Relaxed structures: Ta2Ga3

Films of Ta2Ga3 with (100) faces were cut to different thicknesses. Each has the bulk's composition, and bare surfaces. Indices refer to the conventional cell of the ordered crystal (P4/m). On the cubic axes of the simpler crystal in which Ga and Ta aren't told apart, (100) is of the type {310}. The in-plane lattice was held at the bulk's, and all atoms relaxed.

Ta2Ga3 (P4/m), relaxed in PBEsol:
{"group": "P4/m", "cell": {"a": 6.309, "c": 3.982}, "sites": [["Ga", "1a", 0, 0, 0], ["Ga", "1d", 0.5, 0.5, 0.5], ["Ga", "4j", 0.1792, 0.398, 0], ["Ta", "4k", 0.1332, 0.6975, 0.5]]}

The (100) surface of Ta2Ga3 (P4/m), 9.5 Å film, relaxed in PBEsol:
15
Lattice="6.3094 0 0 0 3.9819 0 0 0 21.5713" pbc="T T F"
Ga 2.7 0 6.501
Ta 4.511 1.991 7.024
Ga 0.082 0 7.482
Ta 1.947 1.991 8.406
Ga 3.832 0 8.854
Ta 5.524 1.991 9.559
Ga 1.147 0 10.077
Ga 3.155 1.991 10.786
Ga 5.163 0 11.494
Ta 0.785 1.991 12.012
Ga 2.477 0 12.718
Ta 4.362 1.991 13.166
Ga 6.227 0 14.089
Ta 1.798 1.991 14.547
Ga 3.61 0 15.07

The (100) surface of Ta2Ga3 (P4/m), 15.8 Å film, relaxed in PBEsol:
25
Lattice="6.3094 0 0 0 3.9819 0 0 0 27.8807" pbc="T T F"
Ga 2.654 0 6.501
Ta 4.464 1.991 7.032
Ga 0.046 0 7.464
Ta 1.906 1.991 8.411
Ga 3.799 0 8.839
Ta 5.488 1.991 9.572
Ga 1.107 0 10.09
Ga 3.117 1.991 10.771
Ga 5.151 0 11.439
Ta 0.825 1.991 12.055
Ga 2.502 0 12.801
Ta 4.381 1.991 13.086
Ga 0 0 13.94
Ta 1.929 1.991 14.795
Ga 3.808 0 15.079
Ta 5.484 1.991 15.826
Ga 1.159 0 16.441
Ga 3.192 1.991 17.11
Ga 5.203 0 17.791
Ta 0.821 1.991 18.308
Ga 2.51 0 19.042
Ta 4.403 1.991 19.47
Ga 6.263 0 20.417
Ta 1.845 1.991 20.848
Ga 3.655 0 21.38

The (100) surface of Ta2Ga3 (P4/m), 22.1 Å film, relaxed in PBEsol:
35
Lattice="6.3094 0 0 0 3.9819 0 0 0 34.1901" pbc="T T F"
Ga 2.657 0 6.51
Ta 4.463 1.991 7.04
Ga 0.044 0 7.473
Ta 1.899 1.991 8.408
Ga 3.795 0 8.848
Ta 5.485 1.991 9.583
Ga 1.103 0 10.093
Ga 3.108 1.991 10.774
Ga 5.147 0 11.444
Ta 0.814 1.991 12.058
Ga 2.492 0 12.796
Ta 4.373 1.991 13.093
Ga 6.297 0 13.944
Ta 1.903 1.991 14.791
Ga 3.79 0 15.064
Ta 5.462 1.991 15.843
Ga 1.129 0 16.455
Ga 3.155 1.991 17.095
Ga 5.181 0 17.735
Ta 0.848 1.991 18.347
Ga 2.519 0 19.126
Ta 4.407 1.991 19.399
Ga 0.013 0 20.246
Ta 1.937 1.991 21.098
Ga 3.818 0 21.394
Ta 5.496 1.991 22.132
Ga 1.162 0 22.746
Ga 3.202 1.991 23.416
Ga 5.206 0 24.097
Ta 0.825 1.991 24.607
Ga 2.514 0 25.342
Ta 4.41 1.991 25.783
Ga 6.265 0 26.717
Ta 1.846 1.991 27.15
Ga 3.652 0 27.68
